Relaxed structures: PtNi2Ga

In PtNi2Ga, every Ga atom was replaced by Al, Zn or Pb. Each began in the structure of PtNi2Ga, and the atoms and the lattice relaxed within its symmetry.

PtNi2Ga (I-4m2), spin-polarized, relaxed in r2SCAN (our DFT code):
{"group": "I-4m2", "cell": {"a": 3.751, "c": 7.117}, "sites": [["Ga", "2c", 0, 0.5, 0.25], ["Ni", "2a", 0, 0, 0], ["Ni", "2d", 0, 0.5, 0.75], ["Pt", "2b", 0, 0, 0.5]]}

PtNi2Ga (I-4m2), spin-polarized, relaxed in PBEsol (our DFT code):
{"group": "I-4m2", "cell": {"a": 3.729, "c": 7.096}, "sites": [["Ga", "2c", 0, 0.5, 0.25], ["Ni", "2a", 0, 0, 0], ["Ni", "2d", 0, 0.5, 0.75], ["Pt", "2b", 0, 0, 0.5]]}

PtNi2Ga (I-4m2), spin-polarized, relaxed in LDA (VASP):
{"group": "I-4m2", "cell": {"a": 3.699, "c": 7.039}, "sites": [["Ga", "2c", 0, 0.5, 0.25], ["Ni", "2a", 0, 0, 0], ["Ni", "2d", 0, 0.5, 0.75], ["Pt", "2b", 0, 0, 0.5]]}

PtNi2Ga (I-4m2), spin-polarized, relaxed in rMS-RPBEl (VASP):
{"group": "I-4m2", "cell": {"a": 3.744, "c": 7.127}, "sites": [["Ga", "2c", 0, 0.5, 0.25], ["Ni", "2a", 0, 0, 0], ["Ni", "2d", 0, 0.5, 0.75], ["Pt", "2b", 0, 0, 0.5]]}

PtNi2Ga (I-4m2), spin-polarized, relaxed in HSE06 (our DFT code) (doubtful):
{"group": "I-4m2", "cell": {"a": 3.847, "c": 6.973}, "sites": [["Ga", "2c", 0, 0.5, 0.25], ["Ni", "2a", 0, 0, 0], ["Ni", "2d", 0, 0.5, 0.75], ["Pt", "2b", 0, 0, 0.5]]}

PtNi2Al (I-4m2), spin-polarized, relaxed in LDA (VASP):
{"group": "I-4m2", "cell": {"a": 3.694, "c": 7.025}, "sites": [["Al", "2c", 0, 0.5, 0.25], ["Ni", "2a", 0, 0, 0], ["Ni", "2d", 0, 0.5, 0.75], ["Pt", "2b", 0, 0, 0.5]]}

PtNi2Al (I-4m2), spin-polarized, relaxed in rMS-RPBEl (VASP):
{"group": "I-4m2", "cell": {"a": 3.736, "c": 7.107}, "sites": [["Al", "2c", 0, 0.5, 0.25], ["Ni", "2a", 0, 0, 0], ["Ni", "2d", 0, 0.5, 0.75], ["Pt", "2b", 0, 0, 0.5]]}

PtNi2Al (I-4m2), spin-polarized, relaxed in HSE06 (our DFT code):
{"group": "I-4m2", "cell": {"a": 3.811, "c": 6.99}, "sites": [["Al", "2c", 0, 0.5, 0.25], ["Ni", "2a", 0, 0, 0], ["Ni", "2d", 0, 0.5, 0.75], ["Pt", "2b", 0, 0, 0.5]]}

PtNi2Zn (I-4m2), spin-polarized, relaxed in PBEsol (our DFT code):
{"group": "I-4m2", "cell": {"a": 3.692, "c": 7.173}, "sites": [["Ni", "2a", 0, 0, 0], ["Ni", "2d", 0, 0.5, 0.75], ["Pt", "2b", 0, 0, 0.5], ["Zn", "2c", 0, 0.5, 0.25]]}

PtNi2Zn (I-4m2), spin-polarized, relaxed in LDA (VASP):
{"group": "I-4m2", "cell": {"a": 3.653, "c": 7.142}, "sites": [["Ni", "2a", 0, 0, 0], ["Ni", "2d", 0, 0.5, 0.75], ["Pt", "2b", 0, 0, 0.5], ["Zn", "2c", 0, 0.5, 0.25]]}

PtNi2Zn (I-4m2), spin-polarized, relaxed in rMS-RPBEl (VASP):
{"group": "I-4m2", "cell": {"a": 3.73, "c": 7.132}, "sites": [["Ni", "2a", 0, 0, 0], ["Ni", "2d", 0, 0.5, 0.75], ["Pt", "2b", 0, 0, 0.5], ["Zn", "2c", 0, 0.5, 0.25]]}

PtNi2Zn (I-4m2), spin-polarized, relaxed in HSE06 (our DFT code):
{"group": "I-4m2", "cell": {"a": 3.831, "c": 6.996}, "sites": [["Ni", "2a", 0, 0, 0], ["Ni", "2d", 0, 0.5, 0.75], ["Pt", "2b", 0, 0, 0.5], ["Zn", "2c", 0, 0.5, 0.25]]}

PtNi2Pb (I-4m2), relaxed in PBEsol (our DFT code):
{"group": "I-4m2", "cell": {"a": 3.867, "c": 7.748}, "sites": [["Ni", "2a", 0, 0, 0], ["Ni", "2d", 0, 0.5, 0.75], ["Pb", "2c", 0, 0.5, 0.25], ["Pt", "2b", 0, 0, 0.5]]}

PtNi2Pb (I-4m2), relaxed in LDA (VASP):
{"group": "I-4m2", "cell": {"a": 3.836, "c": 7.698}, "sites": [["Ni", "2a", 0, 0, 0], ["Ni", "2d", 0, 0.5, 0.75], ["Pb", "2c", 0, 0.5, 0.25], ["Pt", "2b", 0, 0, 0.5]]}

PtNi2Pb (I-4m2), relaxed in rMS-RPBEl (VASP):
{"group": "I-4m2", "cell": {"a": 3.878, "c": 7.795}, "sites": [["Ni", "2a", 0, 0, 0], ["Ni", "2d", 0, 0.5, 0.75], ["Pb", "2c", 0, 0.5, 0.25], ["Pt", "2b", 0, 0, 0.5]]}

PtNi2Pb (I-4m2), relaxed in HSE06 (our DFT code):
{"group": "I-4m2", "cell": {"a": 3.903, "c": 7.664}, "sites": [["Ni", "2a", 0, 0, 0], ["Ni", "2d", 0, 0.5, 0.75], ["Pb", "2c", 0, 0.5, 0.25], ["Pt", "2b", 0, 0, 0.5]]}

PtNi2Pb (I-4m2), held on the lattice of PtNi2Ga, spin-polarized, relaxed in r2SCAN (our DFT code):
{"group": "I-4m2", "cell": {"a": 3.751, "c": 7.117}, "sites": [["Ni", "2a", 0, 0, 0], ["Ni", "2d", 0, 0.5, 0.75], ["Pb", "2c", 0, 0.5, 0.25], ["Pt", "2b", 0, 0, 0.5]]}

PtNi2Pb (I-4m2), held on the lattice of PtNi2Ga, spin-polarized, relaxed in PBEsol (our DFT code):
{"group": "I-4m2", "cell": {"a": 3.729, "c": 7.096}, "sites": [["Ni", "2a", 0, 0, 0], ["Ni", "2d", 0, 0.5, 0.75], ["Pb", "2c", 0, 0.5, 0.25], ["Pt", "2b", 0, 0, 0.5]]}

PtNi2Pb (I-4m2), held on the lattice of PtNi2Ga, spin-polarized, relaxed in LDA (VASP):
{"group": "I-4m2", "cell": {"a": 3.699, "c": 7.039}, "sites": [["Ni", "2a", 0, 0, 0], ["Ni", "2d", 0, 0.5, 0.75], ["Pb", "2c", 0, 0.5, 0.25], ["Pt", "2b", 0, 0, 0.5]]}

PtNi2Pb (I-4m2), held on the lattice of PtNi2Ga, spin-polarized, relaxed in rMS-RPBEl (VASP):
{"group": "I-4m2", "cell": {"a": 3.744, "c": 7.127}, "sites": [["Ni", "2a", 0, 0, 0], ["Ni", "2d", 0, 0.5, 0.75], ["Pb", "2c", 0, 0.5, 0.25], ["Pt", "2b", 0, 0, 0.5]]}
